Relaxed structures: LaAgMo2O8

Hydrostatic pressure was applied to LaAgMo2O8. The atoms and the lattice relaxed at each pressure.

LaAgMo2O8 (I-4), at 5 GPa, relaxed in r2SCAN:
{"group": "I-4", "cell": {"a": 5.291, "c": 11.315}, "sites": [["Ag", "2a", 0, 0, 0], ["La", "2d", 0, 0.5, 0.75], ["Mo", "2b", 0, 0, 0.5], ["Mo", "2c", 0, 0.5, 0.25], ["O", "8g", 0.1514, 0.2324, 0.5878], ["O", "8g", 0.1531, 0.7371, 0.1652]]}

LaAgMo2O8 (I-4), at 5 GPa, relaxed in PBEsol:
{"group": "I-4", "cell": {"a": 5.258, "c": 11.172}, "sites": [["Ag", "2a", 0, 0, 0], ["La", "2d", 0, 0.5, 0.75], ["Mo", "2b", 0, 0, 0.5], ["Mo", "2c", 0, 0.5, 0.25], ["O", "8g", 0.1557, 0.2326, 0.5888], ["O", "8g", 0.156, 0.7375, 0.1636]]}

LaAgMo2O8 (I-4), at 10 GPa, relaxed in r2SCAN:
{"group": "I-4", "cell": {"a": 5.231, "c": 11.082}, "sites": [["Ag", "2a", 0, 0, 0], ["La", "2d", 0, 0.5, 0.75], ["Mo", "2b", 0, 0, 0.5], ["Mo", "2c", 0, 0.5, 0.25], ["O", "8g", 0.1578, 0.7362, 0.1627], ["O", "8g", 0.16, 0.231, 0.5889]]}

LaAgMo2O8 (I-4), at 10 GPa, relaxed in PBEsol:
{"group": "I-4", "cell": {"a": 5.199, "c": 10.932}, "sites": [["Ag", "2a", 0, 0, 0], ["La", "2d", 0, 0.5, 0.75], ["Mo", "2b", 0, 0, 0.5], ["Mo", "2c", 0, 0.5, 0.25], ["O", "8g", 0.1612, 0.7363, 0.161], ["O", "8g", 0.1647, 0.2309, 0.5901]]}

LaAgMo2O8 (I-4), at 15 GPa, relaxed in r2SCAN:
{"group": "I-4", "cell": {"a": 5.182, "c": 10.878}, "sites": [["Ag", "2a", 0, 0, 0], ["La", "2d", 0, 0.5, 0.75], ["Mo", "2b", 0, 0, 0.5], ["Mo", "2c", 0, 0.5, 0.25], ["O", "8g", 0.1622, 0.7351, 0.1606], ["O", "8g", 0.1671, 0.2295, 0.59]]}

LaAgMo2O8 (I-4), at 15 GPa, relaxed in PBEsol:
{"group": "I-4", "cell": {"a": 5.153, "c": 10.722}, "sites": [["Ag", "2a", 0, 0, 0], ["La", "2d", 0, 0.5, 0.75], ["Mo", "2b", 0, 0, 0.5], ["Mo", "2c", 0, 0.5, 0.25], ["O", "8g", 0.1661, 0.7349, 0.1587], ["O", "8g", 0.1723, 0.2291, 0.5912]]}

LaAgMo2O8 (I-4), at 20 GPa, relaxed in r2SCAN:
{"group": "I-4", "cell": {"a": 5.142, "c": 10.697}, "sites": [["Ag", "2a", 0, 0, 0], ["La", "2d", 0, 0.5, 0.75], ["Mo", "2b", 0, 0, 0.5], ["Mo", "2c", 0, 0.5, 0.25], ["O", "8g", 0.1663, 0.7339, 0.1587], ["O", "8g", 0.1733, 0.2282, 0.591]]}

LaAgMo2O8 (I-4), at 20 GPa, relaxed in PBEsol:
{"group": "I-4", "cell": {"a": 5.114, "c": 10.538}, "sites": [["Ag", "2a", 0, 0, 0], ["La", "2d", 0, 0.5, 0.75], ["Mo", "2b", 0, 0, 0.5], ["Mo", "2c", 0, 0.5, 0.25], ["O", "8g", 0.1706, 0.7335, 0.1567], ["O", "8g", 0.1788, 0.2275, 0.5923]]}
